La6Co2Mn (P-31m)

La6Co2Mn was derived from La6Co2Ni (P-31m) by replacing Ni by Mn.

We optimised the atoms and lattice with plane-wave r2SCAN, keeping the symmetry. For comparison we relaxed it with the hybrid HSE06, PBEsol and the machine-learned potential SevenNet-0.

Computing times, on virtual CPUs of a shared AMD EPYC server
Method | k-points | One run
r2SCAN | 6×6×5 | 1.8 min on 1 CPU
PBEsol | 6×6×5 | 68 s on 1 CPU
r2SCAN (second run) | 6×6×5 | 69 s on 1 CPU
HSE06 | 6×6×5 | 64 s on 8 CPUs
HISS | 6×6×5 | 63 s on 8 CPUs
SevenNet-0 | n/a | under 1 s on 1 CPU
One run is the wall time to compute the 9-atom cell from scratch, at fixed geometry with those k-points, plus any analysis of its bands, orbitals and charges, which differs between methods.

A machine-learned potential finds that this structure, once disturbed, distorts and gains at least 67 meV per atom. The properties listed below are for a state with no moment on Co or Mn. The formation energy's elemental references include antiferromagnetic fcc Mn. HSE06 tends to make a metal's bands too wide and its moments too large, so a GGA is often nearer to measurement. The density of states is a broadened average over interpolated bands, and can be 20% or more from the value at the Fermi level itself.

{"space_group": "P-31m (No. 162)", "abc_angstrom": [7.007, 7.007, 6.44], "angles": [90, 90, 120], "sites": [["Co", "2c", 0.3333, 0.6667, 0], ["Mn", "1a", 0, 0, 0], ["La", "6k", 0, 0.3293, 0.2264]]}

Property | Method and value
Formation energy (eV/atom) | r2SCAN gives 0.249, HSE06 gives 0.471, PBEsol gives 0.115, SevenNet-0 gives 0.088
Volume per atom (Å³) | r2SCAN gives 30.43, HSE06 gives 30.98, PBEsol gives 28.39, SevenNet-0 gives 31.15
Bulk modulus (GPa) | r2SCAN gives 25, PBEsol gives 27
Density of states at E_F (states/eV per atom) | r2SCAN gives 0.87, HSE06 gives 0.71, PBEsol gives 0.96
Shear modulus (GPa) | r2SCAN gives 6, PBEsol gives 10
Debye temperature from elasticity (K) | r2SCAN gives 110, PBEsol gives 134
Highest phonon at Γ (cm⁻¹) | PBEsol gives 137, SevenNet-0 gives 138

It has no band gap in r2SCAN. It has none in HSE06 or HISS either.

At 0 K, PBEsol finds it unstable, with imaginary vibration at the zone centre (down to 88i cm⁻¹). In r2SCAN it is unstable against its elements.